Relaxed structures: ZrNi3Ge2

Films of ZrNi3Ge2 with (10-10) faces were cut to different thicknesses. Each has the bulk's composition, and bare surfaces. Indices refer to the conventional cell of the ordered crystal (P63/mmc). The in-plane lattice was held at the bulk's, and all atoms relaxed.

The (10-10) surface of ZrNi3Ge2 (P63/mmc), 3.4 Å film, relaxed in r2SCAN:
12
Lattice="3.9579 0 0 0 12.1738 0 0 0 15.2822" pbc="T T F"
Ge 0 6.81 6.48
Ge 0 11.451 6.48
Ni 0 1.825 6.746
Ni 0 4.262 6.746
Zr 1.979 9.13 7.308
Ni 1.979 0 7.641
Ni 1.979 6.087 7.641
Zr 1.979 3.043 7.974
Ni 0 7.912 8.536
Ni 0 10.349 8.536
Ge 0 0.723 8.803
Ge 0 5.364 8.803

The (10-10) surface of ZrNi3Ge2 (P63/mmc), 3.4 Å film, relaxed in PBEsol:
12
Lattice="3.9529 0 0 0 12.0208 0 0 0 15.2822" pbc="T T F"
Ge 0 6.738 6.468
Ge 0 11.293 6.468
Ni 0 1.795 6.743
Ni 0 4.216 6.743
Zr 1.976 9.016 7.313
Ni 1.976 0 7.641
Ni 1.976 6.01 7.641
Zr 1.976 3.005 7.969
Ni 0 7.805 8.539
Ni 0 10.226 8.539
Ge 0 0.727 8.814
Ge 0 5.283 8.814

The (10-10) surface of ZrNi3Ge2 (P63/mmc), 6.8 Å film, relaxed in r2SCAN:
24
Lattice="3.9579 0 0 0 12.1738 0 0 0 18.7054" pbc="T T F"
Ni 0 1.72 6.527
Ni 0 4.366 6.527
Ge 0 6.846 6.514
Ge 0 11.415 6.514
Zr 1.979 9.13 7.513
Zr 1.979 3.043 7.606
Ni 1.979 6.178 7.773
Ni 1.979 12.083 7.773
Ge 0 1.081 8.744
Ge 0 5.006 8.744
Ni 0 7.778 8.757
Ni 0 10.483 8.757
Ni 1.979 1.691 9.949
Ni 1.979 4.396 9.949
Ge 1.979 7.168 9.961
Ge 1.979 11.093 9.961
Ni 0 0.091 10.933
Ni 0 5.996 10.933
Zr 0 9.13 11.099
Zr 0 3.043 11.193
Ge 1.979 0.759 12.191
Ge 1.979 5.328 12.191
Ni 1.979 7.807 12.178
Ni 1.979 10.453 12.178

The (10-10) surface of ZrNi3Ge2 (P63/mmc), 6.8 Å film, relaxed in PBEsol:
24
Lattice="3.9529 0 0 0 12.0208 0 0 0 18.7054" pbc="T T F"
Ni 0 1.699 6.547
Ni 0 4.311 6.547
Ge 0 6.773 6.515
Ge 0 11.258 6.515
Zr 1.976 9.016 7.503
Zr 1.976 3.005 7.618
Ni 1.976 6.073 7.756
Ni 1.976 11.958 7.756
Ge 0 1.083 8.77
Ge 0 4.928 8.77
Ni 0 7.681 8.75
Ni 0 10.35 8.75
Ge 1.976 7.093 9.935
Ge 1.976 10.938 9.935
Ni 1.976 1.67 9.955
Ni 1.976 4.34 9.955
Ni 0 0.063 10.949
Ni 0 5.948 10.949
Zr 0 9.016 11.087
Zr 0 3.005 11.202
Ge 1.976 0.763 12.191
Ge 1.976 5.248 12.191
Ni 1.976 7.709 12.158
Ni 1.976 10.322 12.158

The (10-10) surface of ZrNi3Ge2 (P63/mmc), 10.3 Å film, relaxed in r2SCAN:
36
Lattice="3.9579 0 0 0 12.1738 0 0 0 22.1287" pbc="T T F"
Ni 0 1.785 6.548
Ni 0 4.302 6.548
Ge 0 6.844 6.47
Ge 0 11.416 6.47
Zr 1.979 9.13 7.433
Zr 1.979 3.043 7.811
Ni 1.979 6.3 7.75
Ni 1.979 11.961 7.75
Ge 0 0.992 8.701
Ge 0 5.095 8.701
Ni 0 7.787 8.73
Ni 0 10.473 8.73
Ni 1.979 1.199 9.931
Ni 1.979 4.888 9.931
Ge 1.979 7.394 9.915
Ge 1.979 10.866 9.915
Zr 0 3.043 10.863
Ni 0 0 11.064
Ni 0 6.087 11.064
Zr 0 9.13 11.266
Ge 1.979 1.307 12.213
Ge 1.979 4.779 12.213
Ni 1.979 7.286 12.197
Ni 1.979 10.975 12.197
Ni 0 1.7 13.399
Ni 0 4.387 13.399
Ge 0 7.079 13.427
Ge 0 11.182 13.427
Zr 1.979 9.13 14.318
Ni 1.979 0.213 14.378
Ni 1.979 5.874 14.378
Zr 1.979 3.043 14.696
Ni 0 7.872 15.581
Ni 0 10.388 15.581
Ge 0 0.757 15.659
Ge 0 5.33 15.659

The (10-10) surface of ZrNi3Ge2 (P63/mmc), 10.3 Å film, relaxed in PBEsol:
36
Lattice="3.9529 0 0 0 12.0208 0 0 0 22.1287" pbc="T T F"
Ge 0 6.773 6.468
Ge 0 11.259 6.468
Ni 0 1.758 6.563
Ni 0 4.252 6.563
Zr 1.976 9.016 7.422
Ni 1.976 6.196 7.748
Ni 1.976 11.835 7.748
Zr 1.976 3.005 7.817
Ge 0 0.984 8.721
Ge 0 5.027 8.721
Ni 0 7.694 8.725
Ni 0 10.337 8.725
Ni 1.976 1.204 9.94
Ni 1.976 4.806 9.94
Ge 1.976 7.311 9.907
Ge 1.976 10.72 9.907
Zr 0 3.005 10.868
Ni 0 0 11.064
Ni 0 6.01 11.064
Zr 0 9.016 11.26
Ge 1.976 1.301 12.222
Ge 1.976 4.71 12.222
Ni 1.976 7.215 12.189
Ni 1.976 10.817 12.189
Ni 0 1.683 13.404
Ni 0 4.327 13.404
Ge 0 6.994 13.408
Ge 0 11.037 13.408
Zr 1.976 9.016 14.312
Ni 1.976 0.186 14.381
Ni 1.976 5.824 14.381
Zr 1.976 3.005 14.707
Ni 0 7.769 15.565
Ni 0 10.263 15.565
Ge 0 0.762 15.66
Ge 0 5.248 15.66
